Relaxed structures: MgZnSe2

In MgZnSe2, one Se atom in 14 (next to 3 Mg and 1 Zn) was replaced by P, Br or Bi. All runs used one cell of 28 atoms, in which the atoms and the lattice relaxed.

MgZnSe2 (R3m), relaxed in LDA (VASP):
{"group": "R3m", "cell": {"a": 4.041, "c": 19.944}, "sites": [["Mg", "3a", 0, 0, 0.9996], ["Se", "3a", 0, 0, 0.3788], ["Se", "3a", 0, 0, 0.8716], ["Zn", "3a", 0, 0, 0.4999]]}

P substituting for Se (next to 3 Mg and 1 Zn) in MgZnSe2 (R3m), 1 in 14, spin-polarized, relaxed in LDA (VASP):
{"group": "R3", "cell": {"a": 10.635, "c": 20.06}, "sites": [["Mg", "3a", 0, 0, 0.1438], ["Mg", "9b", 0.0455, 0.2306, 0.8109], ["Mg", "9b", 0.1434, 0.7163, 0.143], ["P", "3a", 0, 0, 0.7612], ["Se", "3a", 0, 0, 0.2712], ["Se", "9b", 0.048, 0.2387, 0.9383], ["Se", "9b", 0.0501, 0.2402, 0.43], ["Se", "9b", 0.1434, 0.7137, 0.2701], ["Se", "9b", 0.144, 0.7171, 0.7635], ["Zn", "3a", 0, 0, 0.6487], ["Zn", "9b", 0.0498, 0.2397, 0.3096], ["Zn", "9b", 0.1422, 0.7146, 0.6431]]}

Br substituting for Se (next to 3 Mg and 1 Zn) in MgZnSe2 (R3m), 1 in 14, relaxed in LDA (VASP):
{"group": "R3", "cell": {"a": 10.8, "c": 19.99}, "sites": [["Br", "3a", 0, 0, 0.7657], ["Mg", "3a", 0, 0, 0.1439], ["Mg", "9b", 0.0498, 0.2491, 0.8136], ["Mg", "9b", 0.1444, 0.7163, 0.1439], ["Se", "3a", 0, 0, 0.2718], ["Se", "9b", 0.0473, 0.2361, 0.9397], ["Se", "9b", 0.05, 0.2392, 0.4311], ["Se", "9b", 0.1403, 0.7167, 0.2721], ["Se", "9b", 0.142, 0.7142, 0.7646], ["Zn", "3a", 0, 0, 0.6192], ["Zn", "9b", 0.0439, 0.2355, 0.3089], ["Zn", "9b", 0.1432, 0.7149, 0.6426]]}

Bi substituting for Se (next to 3 Mg and 1 Zn) in MgZnSe2 (R3m), 1 in 14, spin-polarized, relaxed in LDA (VASP):
{"group": "R3", "cell": {"a": 10.719, "c": 20.299}, "sites": [["Bi", "3a", 0, 0, 0.7616], ["Mg", "3a", 0, 0, 0.1435], ["Mg", "9b", 0.0506, 0.2564, 0.8168], ["Mg", "9b", 0.1384, 0.7117, 0.1417], ["Se", "3a", 0, 0, 0.2709], ["Se", "9b", 0.0451, 0.2347, 0.43], ["Se", "9b", 0.0488, 0.241, 0.9415], ["Se", "9b", 0.1395, 0.7152, 0.2674], ["Se", "9b", 0.1449, 0.7147, 0.7623], ["Zn", "3a", 0, 0, 0.635], ["Zn", "9b", 0.0503, 0.2382, 0.3106], ["Zn", "9b", 0.1425, 0.7161, 0.6426]]}
